Relaxed structures: Al4TeSe2S

In Al4TeSe2S, one Se atom in 8 (site 2 of 2) was replaced by As, Br or Bi. All runs used one cell of 32 atoms, in which the atoms and the lattice relaxed.

As substituting for Se (site 2 of 2) in Al4TeSe2S (P3m1), 1 in 8, spin-polarized, relaxed in PBE+D3(BJ) (VASP):
{"group": "P3m1", "cell": {"a": 7.578, "c": 16.054}, "sites": [["Al", "1a", 0, 0, 0.1784], ["Al", "1a", 0, 0, 0.3375], ["Al", "1c", "2/3", "1/3", 0.6699], ["Al", "1c", "2/3", "1/3", 0.8293], ["Al", "3d", 0.0004, 0.5002, 0.1783], ["Al", "3d", 0.0007, 0.5003, 0.3375], ["Al", "3d", 0.1617, 0.3235, 0.6681], ["Al", "3d", 0.1665, 0.3331, 0.8284], ["As", "1a", 0, 0, 0.5967], ["S", "1a", 0, 0, 0.8889], ["S", "3d", 0.5, 0.0001, 0.8887], ["Se", "1c", "2/3", "1/3", 0.4075], ["Se", "3d", 0.0015, 0.5007, 0.6027], ["Se", "3d", 0.1664, 0.3327, 0.4082], ["Te", "1c", "2/3", "1/3", 0.0891], ["Te", "3d", 0.1666, 0.3332, 0.0889]]}

Br substituting for Se (site 2 of 2) in Al4TeSe2S (P3m1), 1 in 8, spin-polarized, relaxed in PBE+D3(BJ) (VASP):
{"group": "P3m1", "cell": {"a": 7.548, "c": 16.361}, "sites": [["Al", "1a", 0, 0, 0.1763], ["Al", "1a", 0, 0, 0.3325], ["Al", "1c", "2/3", "1/3", 0.6732], ["Al", "1c", "2/3", "1/3", 0.8305], ["Al", "3d", 0.0016, 0.5008, 0.3327], ["Al", "3d", 0.0021, 0.5011, 0.1767], ["Al", "3d", 0.1694, 0.3388, 0.8311], ["Al", "3d", 0.1928, 0.3856, 0.678], ["Br", "1a", 0, 0, 0.6152], ["S", "1a", 0, 0, 0.8854], ["S", "3d", 0.501, 0.0021, 0.8897], ["Se", "1c", "2/3", "1/3", 0.402], ["Se", "3d", 0.1663, 0.3326, 0.4036], ["Se", "3d", 0.5034, 0.0067, 0.5973], ["Te", "1c", "2/3", "1/3", 0.091], ["Te", "3d", 0.1665, 0.3331, 0.0889]]}

Bi substituting for Se (site 2 of 2) in Al4TeSe2S (P3m1), 1 in 8, spin-polarized, relaxed in PBE+D3(BJ) (VASP):
{"group": "P3m1", "cell": {"a": 7.539, "c": 16.663}, "sites": [["Al", "1a", 0, 0, 0.1766], ["Al", "1a", 0, 0, 0.3297], ["Al", "1c", "2/3", "1/3", 0.678], ["Al", "1c", "2/3", "1/3", 0.8323], ["Al", "3d", 0.1653, 0.3307, 0.6804], ["Al", "3d", 0.1673, 0.3346, 0.8338], ["Al", "3d", 0.502, 0.0039, 0.3293], ["Al", "3d", 0.5024, 0.0048, 0.1759], ["Bi", "1a", 0, 0, 0.577], ["S", "1a", 0, 0, 0.8914], ["S", "3d", 0.5007, 0.0015, 0.8919], ["Se", "1c", "2/3", "1/3", 0.4015], ["Se", "3d", 0.0013, 0.5007, 0.61], ["Se", "3d", 0.1677, 0.3354, 0.3976], ["Te", "1c", "2/3", "1/3", 0.0861], ["Te", "3d", 0.1669, 0.3338, 0.0903]]}
